TiRu3Ta2 (P-3m1)

TiRu3Ta2 was built from TiRu3Al2 (P-3m1; itself made from RuAl by substitution) by replacing Al by Ta.

How was it computed?
The DFT code relaxed the cell in PBEsol, with the DFT code's soft PAW datasets, plane waves to 420 eV, Gaussian smearing of 0.1 eV. A copy was also relaxed with the machine-learned potential MACE-MPA-0.

Computing times, on virtual CPUs of a shared Intel Xeon (Granite Rapids) server
Method | k-points | One run
PBEsol | 11×11×8 | 68 s on 1 CPU
r2SCAN | 11×11×8 | 2 min on 1 CPU
MACE-MPA-0 | n/a | under 1 s on 1 CPU
One run is the wall time to compute the 6-atom cell from scratch, at fixed geometry with those k-points, plus any analysis of its bands, orbitals and charges, which differs between methods.

The plasma energy is the unscreened one, from the bands' slopes on the Fermi surface, which was sampled on a fine grid of its own, and not on the k-mesh. It is not the plasmon's energy, which is shifted by transitions between bands. Among metals that have been measured, Drude fits to optical data mostly come within 10% of such values for simple and noble metals. They are up to about 40% lower for transition metals and their compounds, and lower still for strongly correlated ones. The mean over directions is a root mean square. Spin-orbit coupling can matter with Ta: in tests on metals with 5d elements, it lowered the plasma energy by 5% typically and 17% at most. The product ρλ of resistivity and mean free path follows from the Fermi surface alone, which was sampled on a fine grid of its own, and not on the k-mesh. It assumes one mean free path λ for all electrons, and gives neither ρ nor λ by itself. The smaller it is, the less resistivity a thin film's or wire's surfaces add. As a guide to real films it is rough: among metals that have been measured, fits to resistivity against thickness match it for some, and are larger for most, at times tenfold. The mean over directions is a harmonic one. Spin-orbit coupling can matter with Ta: in tests on W and Pt, it raised ρλ by 10 to 25%.

Where are the atoms?
The crystal is trigonal (P-3m1). Its primitive cell in extended XYZ format, in Å:
6
Lattice="4.3983 0 0 -2.1991 3.809 0 0 0 5.391" pbc="T T T"
Ta 2.199 1.27 4.472
Ta 0 2.539 0.919
Ti 0 0 2.696
Ru 0 2.539 3.582
Ru 2.199 1.27 1.809
Ru 0 0 0

What does the calculation predict?
Method | Formation energy (eV/atom) | Volume per atom (Å³) | Drude plasma energy (mean over directions), in eV | Resistivity times mean free path, ρλ (mean over directions), in 10⁻¹⁶ Ω m²
PBEsol | −0.438 | 15.05 | 5.09 | 7.50
MACE-MPA-0 | −0.467 | 15.39 | n/a | n/a

It has no band gap in PBEsol, and the states at the Fermi level are mainly Ru d and Ta d.

What is known of its stability?
At 0 K, PBEsol finds an imaginary vibration in a supercell of 108 atoms, which may only come from too few k-points.